Computed properties of AuAlO2 (Pna21)

This crystal was built from AgAlO2 (Pna21) by replacing Ag by Au.

Structure relaxed by HSE06 in our DFT code. Relaxed separately: r2SCAN (our DFT code) and the machine-learned potential MACE-MPA-0.

Computing times, on virtual CPUs of a shared AMD EPYC server
Method | k-points | One run
HSE06 (our DFT code) | 3×3×3 | 2 min on 1 CPU
r2SCAN (our DFT code) | 4×4×4 | 74 s on 1 CPU
r2SCAN+D3(BJ) (VASP) | 4×4×4 | not given
DD-r2SCANH (VASP) | 3×2×3 | not given
HSE06+BSE (VASP) | 4×3×4 | not given
MACE-MPA-0 | n/a | under 1 s on 1 CPU
One run is the wall time to compute the 16-atom cell from scratch, at fixed geometry with those k-points, plus any analysis of its bands, orbitals and charges, which differs between methods. One run of DD-r2SCANH (VASP) leaves out the run for its permittivity. Semilocal runs correct the energies, forces and stresses of HSE06 (our DFT code) for a coarse k-mesh, and a single run's time leaves them out. The time of a method with +BSE in its name includes its semilocal bands and screening, but not the run whose gap it borrows.

An atom moved by 0.9 Å as the cell relaxed, so its bonds may not be those that it was built with. The HSE06 k-mesh is coarse, which can put its gap about 0.05 eV off.

The crystal is orthorhombic (Pna21). Its primitive cell in extended XYZ format, in Å:
16
Lattice="6.0337 0 0 0 6.3856 0 0 0 5.7813" pbc="T T T"
O 0.135 3.667 1.898
O 5.899 2.719 4.788
O 2.882 0.474 4.788
O 3.152 5.912 1.898
O 1.053 1.18 2.748
O 4.981 5.206 5.638
O 1.964 4.372 5.638
O 4.069 2.013 2.748
Al 0.229 4.012 0.151
Al 5.804 2.374 3.042
Al 2.787 0.819 3.042
Al 3.246 5.566 0.151
Au 5.641 0.762 5.406
Au 0.393 5.624 2.516
Au 3.41 3.955 2.516
Au 2.624 2.431 5.406

Al has 4 O at 1.76 to 1.80 Å.

At 0 K, HSE06 finds no imaginary vibration at the zone centre.

Property | Method and value
Band gap (eV) | HSE06 gives 3.03, r2SCAN gives 2.12
Formation energy (eV/atom) | HSE06 gives −1.748, r2SCAN gives −1.868, MACE-MPA-0 gives −1.831
Volume per atom (Å³) | HSE06 gives 13.92, r2SCAN gives 13.79, MACE-MPA-0 gives 14.39
Bulk modulus (GPa) | MACE-MPA-0 gives 103
Harmonic-mean electron mass (m_e) | r2SCAN gives 0.979
Harmonic-mean hole mass (m_e) | r2SCAN gives 1.89

In HSE06 the gap is indirect. The hybrid DD-r2SCANH in the program VASP disagrees on the band gap, giving 3.98 eV. Excitons were added by the Bethe-Salpeter equation (HSE06+BSE, in VASP), on r2SCAN bands moved rigidly to the gap of HSE06. The equation's k-mesh and limited bands can put its refractive index 5% off, or 10% near the absorption edge. HSE06's gap is often 1 to 3 eV too narrow in a wide-gap crystal, and about 1 eV in a thin film, which puts the excitons too low by as much, and an index up to 15% too high. In HSE06+BSE, the mean refractive index at 589 nm is 2.26.